Crystal record: Nb4W2Co7 (R-3m)

The starting structure is that of Nb6Co7 (R-3m), with the Nb on one of its sites replaced by W.

Method
VASP relaxed the atoms and the lattice in PBE, with PBE PAW potentials (Co, Nb_pv, W_sv), a 520 eV cutoff, Gaussian smearing of 0.1 eV and 6×6×6 k-points along the computed cell's own vectors. The spins are collinear and spin–orbit coupling is left out, so no moment has an orbital part. An atom's moment is the part within a sphere round it, so the atoms' moments needn't add up to the cell's. In a test, a search of spin orders like the one below ended with antiparallel spins for three in four known antiferromagnets, and with parallel ones for seven in eight ferromagnets.

Computing times, on virtual CPUs of a shared Intel Xeon server
Method | k-points | Work | Runs | Total CPU time
PBE (VASP) | 6×6×6 | 1 cell of 13 atoms, relaxed | 7 | 22 h
A total includes any relaxation, mostly from another method's geometry, and further runs for band edges, spin states, other properties or references, whose cells and meshes can differ.

The PBE formation energy is against the pure elements, each relaxed by the same method, and has no fitted corrections. In a test on known compounds, such values lay typically 0.05 eV per atom from measured enthalpies, and over 0.18 in one case of ten. It doesn't show whether the crystal is stable against other compounds.

Structure
The crystal is trigonal, R-3m (No. 166, hexagonal axes), with a = 4.829 Å, c = 25.948 Å. These and the sites are of the conventional cell, and the computed one has 13 atoms.

Element | Site | Position | Spin moment in PBE (μB)
Co | 3a | 0, 0, 0 | 0.50
Co | 18h | 0.3317, 0.1658, 0.0766 | 0.01
Nb | 6c | 0, 0, 0.1656 | −0.01
Nb | 6c | 0, 0, 0.3463 | −0.02
W | 6c | 0, 0, 0.4509 | −0.01

Results
Property | Method and value
Net spin moment of the 13-atom cell | PBE gives 0.49 μB
Formation energy | PBE gives −0.143 eV/atom
Volume | PBE gives 13.44 Å³ per atom

In PBE the state given has parallel spins, and no gap or one of under 0.1 eV. Its spins started with sizes of 2.5 μB on Co. The crystal was first relaxed from a start with parallel spins, and two other patterns of signs were then tried at that geometry. The first state is the one given. The nearest other had antiparallel spins that cancel, and lay within 1 meV per atom of Co of it, above or below. So small a difference leaves the true order open. The relaxation kept the symmetry of the atoms and their starting spins. Any distortions of under 0.02 Å were then averaged out.